Sb2AlNP2 (P3m1)

This crystal was built from In2AlNP2 (P3m1; itself made from InP by substitution) by replacing In by Sb.

How was it computed?
We optimised the atoms and lattice with plane-wave PBEsol in VASP, keeping the symmetry. For comparison we relaxed it with the machine-learned potential MACE-MPA-0.

Computing times, on virtual CPUs of a shared server
Method | k-points | One run
PBEsol (VASP) | 11×11×4 | 78 s on 1 CPU
r2SCAN+rVV10 (VASP) | 11×11×4 | 3 min on 2 CPUs
HSE06 (VASP) | 6×6×2 | 2.1 min on 8 CPUs
MACE-MPA-0 | n/a | under 1 s on 1 CPU
One run is the wall time to compute the 6-atom cell from scratch, at fixed geometry with those k-points, plus any analysis of its bands, orbitals and charges, which differs between methods.

An atom moved by 0.9 Å as the cell relaxed, so its bonds may not be those that it was built with. A machine-learned potential finds that this structure, once disturbed, distorts and gains at least 77 meV per atom. The density of states is a broadened average over interpolated bands, and can be 20% or more from the value at the Fermi level itself. The formation energy's elemental references include orthorhombic P.

Where are the atoms?
The crystal is trigonal, P3m1 (No. 156), with a = 3.773 Å, c = 10.177 Å. Its sites are N 1a (0, 0, 0.6576); Al 1b (1/3, 2/3, 0.3596); P 1c (2/3, 1/3, 0.4335), 1b (1/3, 2/3, 0.1232); Sb 1a (0, 0, 0.9827), 1c (2/3, 1/3, 0.6934).

What does the calculation predict?
Property | PBEsol | MACE-MPA-0
Formation energy (eV/atom) | 0.204 | 0.089
Volume per atom (Å³) | 20.92 | 23.64
Bulk modulus (GPa) | 62 | 54
Density of states at E_F (states/eV per atom) | 0.28 | n/a
Shear modulus (GPa) | 20 | 18
Highest phonon at Γ (cm⁻¹) | 486 | 420

It has no band gap in PBEsol.

What is known of its stability?
At 0 K, PBEsol finds no imaginary vibration at the zone centre, though local-orbital PBE in the program CP2K finds almost no stiffness against one strain. In PBEsol it is unstable against its elements.